Relaxed structures: CuAlO2

In CuAlO2, every Al atom was replaced by Sc, Ga or In. Each began in the structure of CuAlO2, and the atoms and the lattice relaxed within its symmetry.

CuAlO2 (R-3m), relaxed in SCAN (VASP):
{"group": "R-3m", "cell": {"a": 2.838, "c": 16.93}, "sites": [["Al", "3b", 0, 0, 0.5], ["Cu", "3a", 0, 0, 0], ["O", "6c", 0, 0, 0.1099]]}

CuAlO2 (R-3m), relaxed in WC (SIESTA):
{"group": "R-3m", "cell": {"a": 2.85, "c": 16.939}, "sites": [["Al", "3b", 0, 0, 0.5], ["Cu", "3a", 0, 0, 0], ["O", "6c", 0, 0, 0.1097]]}

CuScO2 (R-3m), relaxed in SCAN (VASP):
{"group": "R-3m", "cell": {"a": 3.215, "c": 17.074}, "sites": [["Cu", "3a", 0, 0, 0], ["O", "6c", 0, 0, 0.1068], ["Sc", "3b", 0, 0, 0.5]]}

CuScO2 (R-3m), relaxed in WC (SIESTA):
{"group": "R-3m", "cell": {"a": 3.195, "c": 17.028}, "sites": [["Cu", "3a", 0, 0, 0], ["O", "6c", 0, 0, 0.1072], ["Sc", "3b", 0, 0, 0.5]]}

CuGaO2 (R-3m), relaxed in SCAN (VASP):
{"group": "R-3m", "cell": {"a": 2.968, "c": 17.177}, "sites": [["Cu", "3a", 0, 0, 0], ["Ga", "3b", 0, 0, 0.5], ["O", "6c", 0, 0, 0.1078]]}

CuGaO2 (R-3m), relaxed in WC (SIESTA):
{"group": "R-3m", "cell": {"a": 2.978, "c": 17.169}, "sites": [["Cu", "3a", 0, 0, 0], ["Ga", "3b", 0, 0, 0.5], ["O", "6c", 0, 0, 0.1076]]}

CuInO2 (R-3m), relaxed in SCAN (VASP):
{"group": "R-3m", "cell": {"a": 3.308, "c": 17.314}, "sites": [["Cu", "3a", 0, 0, 0], ["In", "3b", 0, 0, 0.5], ["O", "6c", 0, 0, 0.1057]]}

CuInO2 (R-3m), relaxed in WC (SIESTA):
{"group": "R-3m", "cell": {"a": 3.321, "c": 17.341}, "sites": [["Cu", "3a", 0, 0, 0], ["In", "3b", 0, 0, 0.5], ["O", "6c", 0, 0, 0.1055]]}

CuGaO2 (R-3m), held on the lattice of CuAlO2, relaxed in PBEsol (VASP):
{"group": "R-3m", "cell": {"a": 2.851, "c": 16.926}, "sites": [["Cu", "3a", 0, 0, 0], ["Ga", "3b", 0, 0, 0.5], ["O", "6c", 0, 0, 0.1065]]}

CuGaO2 (R-3m), held on the lattice of CuAlO2, relaxed in SCAN (VASP):
{"group": "R-3m", "cell": {"a": 2.838, "c": 16.929}, "sites": [["Cu", "3a", 0, 0, 0], ["Ga", "3b", 0, 0, 0.5], ["O", "6c", 0, 0, 0.1065]]}

CuGaO2 (R-3m), held on the lattice of CuAlO2, relaxed in WC (SIESTA):
{"group": "R-3m", "cell": {"a": 2.85, "c": 16.939}, "sites": [["Cu", "3a", 0, 0, 0], ["Ga", "3b", 0, 0, 0.5], ["O", "6c", 0, 0, 0.1064]]}
